TaNbO4 (P21/c)

This crystal was modelled from TaIrO4 (P21/c; itself made from IrO2 by substitution) by replacing Ir by Nb.

We optimised the atoms and lattice with plane-wave PBE in VASP, keeping the symmetry. For comparison we relaxed it with the machine-learned potential MACE-MPA-0.

Computing times, on virtual CPUs of a shared server
Method | k-points | One run
PBE (VASP) | 7×7×7 | 4.2 min on 2 CPUs
MACE-MPA-0 | n/a | under 1 s on 1 CPU
One run is the wall time to compute the 12-atom cell from scratch, at fixed geometry with those k-points, plus any analysis of its bands, orbitals and charges, which differs between methods.

A machine-learned potential finds that this structure, once disturbed, distorts and gains at least 69 meV per atom. The density of states is a broadened average over interpolated bands, and can be 20% or more from the value at the Fermi level itself.

The crystal is monoclinic (P21/c). Its primitive cell in fractional coordinates:
a, b, c = 5.086, 5.116, 5.069 Å; α, β, γ = 90°, 86.22°, 90°
O 0.1538 0.8411 0.3299
O 0.8462 0.3411 0.1701
O 0.3441 0.1595 0.8598
O 0.6559 0.6595 0.6402
O 0.8462 0.1589 0.6701
O 0.1538 0.6589 0.8299
O 0.6559 0.8405 0.1402
O 0.3441 0.3405 0.3598
Ta 0 0.5 0.5
Ta 0 0 0
Nb 0.5 0.5 0
Nb 0.5 0 0.5

Property | PBE | MACE-MPA-0
Formation energy (eV/atom) | −2.367 | n/a
Volume per atom (Å³) | 10.97 | 11.15
Bulk modulus (GPa) | n/a | 259
Density of states within 0.4 eV of E_F (states/eV per atom) | 0.75 | n/a

It has no band gap in PBE, and the states at the Fermi level are mainly Nb d and Ta d.

At 0 K, MACE-MPA-0 finds it unstable, with imaginary vibration at the zone centre (down to 85i cm⁻¹).